Crystal record: MgLuIn3Al3 (P-4m2)

This crystal was derived from MgLuIn3Ga3 (P-4m2; itself made from LuIn3 by substitution) by replacing Ga by Al.

Method
Structure relaxed by PBEsol in the program VASP. Relaxed separately: the machine-learned potential PET-OMat-S.

Computing times, on virtual CPUs of a shared server
Method | k-points | One run
PBEsol (VASP) | 8×8×4 | 3.6 min on 1 CPU
PET-OMat-S | n/a | under 1 s on 1 CPU
One run is the wall time to compute the 8-atom cell from scratch, at fixed geometry with those k-points, plus any analysis of its bands, orbitals and charges, which differs between methods.

The density of states is a broadened average over interpolated bands, and can be 20% or more from the value at the Fermi level itself.

Structure
The crystal is tetragonal (P-4m2). Its primitive cell in extended XYZ format, in Å:
8
Lattice="4.3351 0 0 0 4.3351 0 0 0 8.7281" pbc="T T T"
Mg 0 0 0
Al 2.168 2.168 0
Al 0 2.168 2.084
Al 2.168 0 6.645
In 2.168 0 2.052
In 2.168 2.168 4.364
In 0 2.168 6.676
Lu 0 0 4.364

Properties
Method | Formation energy (eV/atom) | Volume per atom (Å³) | Bulk modulus (GPa) | Density of states at E_F (states/eV per atom)
PBEsol | −0.141 | 20.50 | n/a | 0.43
PET-OMat-S | −0.113 | 21.44 | 56 | n/a

It has no band gap in PBEsol.

Stability
At 0 K, PET-OMat-S finds no imaginary vibration in a supercell of 32 atoms.